Relaxed structures: Li2Ti3NbO8

In Li2Ti3NbO8, every Nb atom was replaced by V or Ta. Each began in the structure of Li2Ti3NbO8, and the atoms and the lattice relaxed within its symmetry.

Li2Ti3NbO8 (P4332), relaxed in r2SCAN:
{"group": "P4_332", "cell": {"a": 8.469}, "sites": [["Li", "8c", 0.003, 0.503, 0.997], ["Nb", "4a", 0.125, 0.125, 0.125], ["O", "8c", 0.1116, 0.3884, 0.6116], ["O", "24e", 0.1107, 0.8823, 0.1122], ["Ti", "12d", 0.1238, 0.8738, 0.875]]}

Li2Ti3NbO8 (P4332), relaxed in PBEsol:
{"group": "P4_332", "cell": {"a": 8.431}, "sites": [["Li", "8c", 0.0029, 0.5029, 0.9971], ["Nb", "4a", 0.125, 0.125, 0.125], ["O", "8c", 0.112, 0.388, 0.612], ["O", "24e", 0.1112, 0.8822, 0.1126], ["Ti", "12d", 0.1237, 0.8737, 0.875]]}

Li2Ti3VO8 (P4332), spin-polarized, not the ground state, relaxed in r2SCAN:
{"group": "P4_332", "cell": {"a": 8.357}, "sites": [["Li", "8c", 0.0038, 0.5038, 0.9962], ["O", "8c", 0.1095, 0.3905, 0.6095], ["O", "24e", 0.1114, 0.1119, 0.8793], ["Ti", "12d", 0.1194, 0.375, 0.3694], ["V", "4a", 0.125, 0.125, 0.125]]}

Li2Ti3VO8 (P4332), spin-polarized, not the ground state, relaxed in PBEsol:
{"group": "P4_332", "cell": {"a": 8.304}, "sites": [["Li", "8c", 0.0041, 0.5041, 0.9959], ["O", "8c", 0.1089, 0.3911, 0.6089], ["O", "24e", 0.1133, 0.116, 0.8835], ["Ti", "12d", 0.1184, 0.375, 0.3684], ["V", "4a", 0.125, 0.125, 0.125]]}

Li2Ti3TaO8 (P4332), relaxed in PBEsol:
{"group": "P4_332", "cell": {"a": 8.438}, "sites": [["Li", "8c", 0.0013, 0.5013, 0.9987], ["O", "8c", 0.114, 0.386, 0.614], ["O", "24e", 0.1123, 0.8857, 0.1138], ["Ta", "4a", 0.125, 0.125, 0.125], ["Ti", "12d", 0.1205, 0.8705, 0.875]]}
